VNbCSn (P-3m1)

The starting structure is a calculated one, made by putting other elements into a structure from the Materials Project or the Crystallography Open Database and relaxing it with the learned potential PET-OMat.

How was it computed?
The geometry is from r2SCAN (our DFT code, 500 eV cutoff) under symmetry constraints. Values from PBEsol (our DFT code) follow a separate relaxation.

Computing times, on virtual CPUs of a shared AMD EPYC server
Method | k-points | One run
r2SCAN (our DFT code) | 14×14×3 | 57 s on 1 CPU
PBEsol (our DFT code) | 14×14×3 | 34 s on 1 CPU
OFR2 (VASP) | 14×14×3 | not given
r2SCAN+SOC (our DFT code) | 14×14×3 | 2.1 min on 1 CPU
HSE06 (our DFT code) | 11×11×3 | 33 s on 6 CPUs
PBEsol+DMFT (w2dynamics) | 14×14×4 | not given
One run is the wall time to compute the 8-atom cell from scratch, at fixed geometry with those k-points, plus any analysis of its bands, orbitals and charges, which differs between methods. DMFT's k-points and times are for primitive cells, which can have fewer atoms, and one run covers its bands and all the iterations of its loop.

The formation energy's elemental references include diamond-cubic C. The resistivity is only the part that phonons cause in a perfect, ordered crystal, by the Boltzmann equation with harmonic phonons and no thermal expansion. In tests, half of 74 compounds measured 1.1 to 2 times r2SCAN's value, or 1.2 to 2.1 times PBEsol's, in part from their defects. A quarter measured more, carbides often several times as much, and a few about a third less than was computed. The mean over directions is the inverse of the mean conductivity, and is near a polycrystal's value.

Where are the atoms?
data_VNbCSn
_symmetry_space_group_name_H-M 'P-3m1'
_symmetry_Int_Tables_number 164
_cell_length_a 3.193
_cell_length_b 3.193
_cell_length_c 13.357
_cell_angle_alpha 90
_cell_angle_beta 90
_cell_angle_gamma 120
loop_
_atom_site_label
_atom_site_fract_x
_atom_site_fract_y
_atom_site_fract_z
C1 0 0 0
C2 0 0 0.5
V1 0.3333 0.6667 0.4305
Nb1 0.3333 0.6667 0.0877
Sn1 0.6667 0.3333 0.2642

What does the calculation predict?
Property | r2SCAN | PBEsol
Formation energy (eV/atom) | −0.453 | −0.476
Volume per atom (Å³) | 14.74 | 14.41
Resistivity from phonons at 300 K (mean over directions), in μΩ cm | 25.5 | 21.9
Bulk modulus (GPa) | n/a | 167

It has no band gap in r2SCAN, and the states at the Fermi level are mainly V d and Nb d. It has none in HSE06 either. Dynamical mean-field theory (PBEsol+DMFT in w2dynamics; U = 3 eV and J = 0.48 eV on Nb d; U = 4.9 eV and J = 0.64 eV on V d) describes the paramagnet at 600 K. Such results depend on U and J. The paramagnet is a Fermi liquid. It has a mass enhancement of 1.2 and no large unscreened d moment.

What is known of its stability?
At 0 K, r2SCAN finds no imaginary vibration in a supercell of 400 atoms.